Relaxed structures: Ni2GeSi

The outermost plane of Ge on both faces of a (001) film of Ni2GeSi was replaced by Ti, Sn or Hf. The film has 16 atoms in its cell. They relaxed, at the in-plane lattice that an earlier step gave it.

A (001) film of Ni2GeSi, about 12 Å thick (on the ordered crystal's own axes), relaxed in PBE (VASP):
16
Lattice="3.4027 0 0 0 5.2925 0 0 0 23.51" pbc="T T F"
Ge 0.851 0.962 6.523
Ni 2.552 2.573 7.247
Ni 2.552 5.225 7.846
Si 0.851 3.634 8.332
Si 2.552 1.648 9.333
Ni 0.851 0.052 9.907
Ni 0.851 2.646 10.571
Ge 2.552 4.284 11.242
Ge 0.851 0.999 12.268
Ni 2.552 2.637 12.939
Ni 2.552 5.231 13.603
Si 0.851 3.634 14.177
Si 2.552 1.649 15.178
Ni 0.851 0.058 15.664
Ni 0.851 2.71 16.262
Ge 2.552 4.321 16.987

A (001) film of Ni2GeSi, about 12 Å thick (on the ordered crystal's own axes), with Ti for the outermost Ge, relaxed in PBE (VASP):
16
Lattice="3.4027 0 0 0 5.2925 0 0 0 23.4601" pbc="T T F"
Ti 0.851 0.898 6.985
Ni 2.552 2.666 7.074
Ni 2.552 4.989 8.075
Si 0.851 3.513 8.278
Si 2.552 1.643 9.229
Ni 0.851 0.041 9.891
Ni 0.851 2.643 10.504
Ge 2.552 4.289 11.242
Ge 0.851 0.994 12.218
Ni 2.552 2.64 12.956
Ni 2.552 5.242 13.569
Si 0.851 3.639 14.231
Si 2.552 1.77 15.182
Ni 0.851 0.293 15.385
Ni 0.851 2.617 16.386
Ti 2.552 4.384 16.475

A (001) film of Ni2GeSi, about 12 Å thick (on the ordered crystal's own axes), with Sn for the outermost Ge, relaxed in PBE (VASP):
16
Lattice="3.4027 0 0 0 5.2925 0 0 0 23.4601" pbc="T T F"
Sn 0.851 0.855 6.137
Ni 2.552 2.629 7.224
Ni 2.552 5.193 7.863
Si 0.851 3.645 8.314
Si 2.552 1.66 9.279
Ni 0.851 0.057 9.893
Ni 0.851 2.648 10.541
Ge 2.552 4.278 11.216
Ge 0.851 1.005 12.244
Ni 2.552 2.635 12.919
Ni 2.552 5.226 13.567
Si 0.851 3.623 14.182
Si 2.552 1.637 15.146
Ni 0.851 0.089 15.597
Ni 0.851 2.653 16.236
Sn 2.552 4.427 17.323

A (001) film of Ni2GeSi, about 12 Å thick (on the ordered crystal's own axes), with Hf for the outermost Ge, relaxed in PBE (VASP):
16
Lattice="3.4027 0 0 0 5.2925 0 0 0 23.4601" pbc="T T F"
Hf 0.851 0.781 6.432
Ni 2.552 2.588 7.119
Ni 2.552 5.142 7.932
Si 0.851 3.567 8.318
Si 2.552 1.66 9.285
Ni 0.851 0.048 9.888
Ni 0.851 2.641 10.531
Ge 2.552 4.288 11.224
Ge 0.851 0.995 12.236
Ni 2.552 2.642 12.929
Ni 2.552 5.235 13.572
Si 0.851 3.623 14.175
Si 2.552 1.715 15.143
Ni 0.851 0.14 15.528
Ni 0.851 2.694 16.341
Hf 2.552 4.501 17.028
